Tetragonal CsNaZn2As2 from first principles

CsNaZn2As2 was modelled from CsNaMg2P2 (P4mm) by replacing Mg by Zn, then replacing P by As.

How was it computed?
VASP relaxed the cell in HSE06, with PBE PAW potentials (Na_pv, Zn, As, Cs_sv), a 450 eV cutoff, Gaussian smearing of 0.02 eV, 25% exact exchange screened at 0.2 1/Å, and energies, forces and stresses corrected to twice the k-points along each axis by r2SCAN's change. A copy was also relaxed with r2SCAN (VASP) and the machine-learned potential PET-OMat-S.

Computing times, on virtual CPUs of a shared Intel Xeon server
Method | k-points | One run
HSE06 (VASP) | 4×4×2 | not given
r2SCAN (VASP) | 6×6×3 | not given
rSCAN (GPAW) | 6×6×3 | 92 s on 2 CPUs
mTASK (VASP) | 6×6×3 | not given
r2SCAN0 (VASP) | 3×3×2 | not given
PET-OMat-S | n/a | under 1 s on 1 CPU
One run is the wall time to compute the 6-atom cell from scratch, at fixed geometry with those k-points, plus any analysis of its bands, orbitals and charges, which differs between methods. Semilocal runs correct the energies, forces and stresses of HSE06 (VASP) for a coarse k-mesh, and a single run's time leaves them out.

The HSE06 k-mesh is coarse, which can put its gap about 0.05 eV off.

What does the calculation predict?
Property | HSE06 | r2SCAN | PET-OMat-S
Band gap (eV) | 0.80 | 0.58 | n/a
Formation energy (eV/atom) | −0.492 | −0.519 | −0.402
Volume per atom (Å³) | 26.69 | 26.32 | 27.22
Bulk modulus (GPa) | n/a | n/a | 23

In HSE06 the gap is indirect; the valence edge is mainly As p. r2SCAN0 typically makes a semiconductor's gap 0.7 eV too wide. The hybrid r2SCAN0 in the program VASP disagrees on the band gap, giving 1.65 eV. LDA in the program Quantum ESPRESSO disagrees on the band gap, giving 0.00 eV.

What is known of its stability?
At 0 K, PET-OMat-S finds no imaginary vibration in a supercell of 24 atoms.

Where are the atoms?
data_CsNaZn2As2
_symmetry_space_group_name_H-M 'P4mm'
_symmetry_Int_Tables_number 99
_cell_length_a 4.251
_cell_length_b 4.251
_cell_length_c 8.861
_cell_angle_alpha 90
_cell_angle_beta 90
_cell_angle_gamma 90
loop_
_atom_site_label
_atom_site_fract_x
_atom_site_fract_y
_atom_site_fract_z
Na1 0.5 0.5 0.3647
Zn1 0 0.5 0.6154
As1 0 0 0.4349
As2 0.5 0.5 0.776
Cs1 0 0 0.9899